Computed properties of CuMg3Zn2 (Amm2)

CuMg3Zn2 was modelled from AgZn5 (P-62m) by replacing 60% of the Zn by Mg in an ordered pattern, then replacing Ag by Cu.

Our DFT code relaxed the cell in r2SCAN, with our DFT code's soft PAW datasets, plane waves to 500 eV, Gaussian smearing of 0.1 eV. A copy was also relaxed with the hybrid HSE06 (our DFT code) and PBEsol (our DFT code).

Computing times, on virtual CPUs of a shared AMD EPYC server
Method | k-points | One run
r2SCAN (our DFT code) | 9×9×9 | 1.7 min on 1 CPU
PBEsol (our DFT code) | 9×9×9 | 67 s on 1 CPU
r2SCAN+D4 (VASP) | 9×9×9 | not given
HSE06 (our DFT code) | 7×7×7 | 73 s on 4 CPUs
One run is the wall time to compute the 6-atom cell from scratch, at fixed geometry with those k-points, plus any analysis of its bands, orbitals and charges, which differs between methods.

A machine-learned potential finds that this structure, once disturbed, distorts and gains at least 43 meV per atom. HSE06 tends to make a metal's bands too wide and its moments too large, so a GGA is often nearer to measurement. The density of states is a broadened average over interpolated bands, and can be 20% or more from the value at the Fermi level itself.

Property | Method and value
Formation energy (eV/atom) | r2SCAN gives −0.061, HSE06 gives −0.057, PBEsol gives −0.059
Volume per atom (Å³) | r2SCAN gives 17.50, HSE06 gives 18.18, PBEsol gives 17.40
Bulk modulus (GPa) | HSE06 gives 45, PBEsol gives 32
Density of states at E_F (states/eV per atom) | r2SCAN gives 0.29, HSE06 gives 0.30, PBEsol gives 0.31
Highest phonon at Γ (cm⁻¹) | r2SCAN gives 306, HSE06 gives 281, PBEsol gives 300

It has no band gap in r2SCAN. It has none in HSE06 either. mBEEF in the program VASP has no result, as its relaxation didn't settle in 14 steps.

At 0 K, r2SCAN finds no imaginary vibration at the zone centre, though the machine-learned potential PET-OMat-S finds it unstable, with imaginary vibration in a supercell of 48 atoms (down to 52i cm⁻¹).

The crystal is orthorhombic, Amm2 (No. 38), with a = 4.348 Å, b = 8.361 Å, c = 5.779 Å. Its sites are Mg 4d (0, 0.196, 0.442), 2b (1/2, 0, 0.730); Zn 4e (1/2, 0.153, 0.155); Cu 2a (0, 0, 0.076).